Relaxed structures: Re3N

Films of Re3N with (11-20) faces were cut to different thicknesses. Each has the bulk's composition, and bare surfaces. The in-plane lattice was held at the bulk's, and all atoms relaxed.

Re3N (P-6m2), relaxed in PBEsol:
{"group": "P-6m2", "cell": {"a": 2.801, "c": 7.113}, "sites": [["N", "1b", 0, 0, 0.5], ["Re", "1a", 0, 0, 0], ["Re", "2i", "2/3", "1/3", 0.3021]]}

The (11-20) surface of Re3N (P-6m2), 4.2 Å film, relaxed in PBEsol:
12
Lattice="7.1132 0 0 0 4.8521 0 0 0 15.8014" pbc="T T F"
N 3.557 2.523 6.546
Re 0 2.593 6.617
Re 2.16 3.894 6.646
Re 4.953 3.894 6.646
Re 0 0.03 7.901
N 3.557 0.134 7.901
Re 2.113 1.569 7.901
Re 5 1.569 7.901
Re 0 2.593 9.184
Re 2.16 3.894 9.155
Re 4.953 3.894 9.155
N 3.557 2.523 9.255

The (11-20) surface of Re3N (P-6m2), 4.2 Å film, relaxed in r2SCAN:
12
Lattice="7.1363 0 0 0 4.8695 0 0 0 15.8014" pbc="T T F"
N 3.568 2.536 6.54
Re 0 2.628 6.623
Re 2.161 3.894 6.644
Re 4.976 3.894 6.644
Re 0 0.06 7.901
N 3.568 0.144 7.901
Re 2.123 1.554 7.901
Re 5.013 1.554 7.901
Re 0 2.628 9.179
Re 2.161 3.894 9.158
Re 4.976 3.894 9.158
N 3.568 2.536 9.262

The (11-20) surface of Re3N (P-6m2), 5.6 Å film, relaxed in PBEsol:
16
Lattice="7.1132 0 0 0 4.8521 0 0 0 17.2021" pbc="T T F"
N 3.557 2.538 6.484
Re 0 2.586 6.656
Re 2.129 3.882 6.705
Re 4.984 3.882 6.705
Re 2.16 1.558 7.842
Re 4.953 1.558 7.842
Re 0 0.096 7.923
N 3.557 0.075 7.904
Re 0 2.522 9.279
N 3.557 2.501 9.298
Re 2.16 3.984 9.36
Re 4.953 3.984 9.36
Re 0 0.16 10.546
Re 2.129 1.455 10.497
Re 4.984 1.455 10.497
N 3.557 0.112 10.718

The (11-20) surface of Re3N (P-6m2), 5.6 Å film, relaxed in r2SCAN:
16
Lattice="7.1363 0 0 0 4.8695 0 0 0 17.2021" pbc="T T F"
N 3.568 2.562 6.465
Re 0 2.613 6.653
Re 2.126 3.879 6.697
Re 5.01 3.879 6.697
Re 2.163 1.552 7.842
Re 4.973 1.552 7.842
Re 0 0.112 7.929
N 3.568 0.082 7.9
Re 0 2.547 9.273
N 3.568 2.517 9.302
Re 2.163 3.987 9.36
Re 4.973 3.987 9.36
Re 0 0.178 10.549
Re 2.126 1.444 10.505
Re 5.01 1.444 10.505
N 3.568 0.127 10.737

The (11-20) surface of Re3N (P-6m2), 7.0 Å film, relaxed in PBEsol:
20
Lattice="7.1132 0 0 0 4.8521 0 0 0 18.6027" pbc="T T F"
N 3.557 2.562 6.541
Re 0 2.593 6.639
Re 2.137 3.916 6.628
Re 4.976 3.916 6.628
Re 0 0.016 7.941
N 3.557 0.045 7.899
Re 2.138 1.562 7.852
Re 4.976 1.562 7.852
Re 0 2.439 9.301
N 3.557 2.42 9.301
Re 2.175 4.043 9.301
Re 4.938 4.043 9.301
Re 0 0.016 10.661
N 3.557 0.045 10.704
Re 2.138 1.562 10.75
Re 4.976 1.562 10.75
Re 0 2.593 11.964
Re 2.137 3.916 11.974
Re 4.976 3.916 11.974
N 3.557 2.562 12.061

The (11-20) surface of Re3N (P-6m2), 7.0 Å film, relaxed in r2SCAN:
20
Lattice="7.1363 0 0 0 4.8695 0 0 0 18.6027" pbc="T T F"
N 3.568 2.574 6.518
Re 0 2.637 6.636
Re 2.137 3.91 6.615
Re 4.999 3.91 6.615
Re 2.141 1.556 7.846
Re 4.995 1.556 7.846
Re 0 0.03 7.941
N 3.568 0.051 7.901
Re 0 2.447 9.301
N 3.568 2.438 9.301
Re 2.18 4.06 9.301
Re 4.956 4.06 9.301
Re 0 0.03 10.662
N 3.568 0.051 10.702
Re 2.141 1.556 10.757
Re 4.995 1.556 10.757
Re 0 2.637 11.967
Re 2.137 3.91 11.987
Re 4.999 3.91 11.987
N 3.568 2.574 12.085

The (11-20) surface of Re3N (P-6m2), 8.4 Å film, relaxed in PBEsol:
24
Lattice="7.1132 0 0 0 4.8521 0 0 0 20.0034" pbc="T T F"
N 3.557 2.577 6.519
Re 0 2.612 6.634
Re 2.136 3.929 6.647
Re 4.977 3.929 6.647
Re 2.139 1.561 7.824
Re 4.974 1.561 7.824
Re 0 0.012 7.937
N 3.557 0.055 7.933
Re 0 2.416 9.302
N 3.557 2.411 9.271
Re 2.159 4.024 9.321
Re 4.954 4.024 9.321
Re 2.159 1.598 10.682
Re 4.954 1.598 10.682
Re 0 4.842 10.702
N 3.557 4.837 10.733
Re 0 2.438 12.066
N 3.557 2.481 12.071
Re 2.139 3.987 12.179
Re 4.974 3.987 12.179
Re 0 0.185 13.369
Re 2.136 1.503 13.356
Re 4.977 1.503 13.356
N 3.557 0.151 13.485

The (11-20) surface of Re3N (P-6m2), 8.4 Å film, relaxed in r2SCAN:
24
Lattice="7.1363 0 0 0 4.8695 0 0 0 20.0034" pbc="T T F"
N 3.568 2.587 6.499
Re 0 2.645 6.629
Re 2.138 3.928 6.635
Re 4.998 3.928 6.635
Re 2.142 1.556 7.814
Re 4.994 1.556 7.814
Re 0 0.022 7.931
N 3.568 0.059 7.93
Re 0 2.426 9.299
N 3.568 2.426 9.269
Re 2.162 4.041 9.32
Re 4.974 4.041 9.32
Re 2.162 1.606 10.683
Re 4.974 1.606 10.683
Re 0 4.86 10.705
N 3.568 4.861 10.734
Re 0 2.457 12.073
N 3.568 2.494 12.073
Re 2.142 3.991 12.189
Re 4.994 3.991 12.189
Re 0 0.21 13.374
Re 2.138 1.494 13.368
Re 4.998 1.494 13.368
N 3.568 0.152 13.505
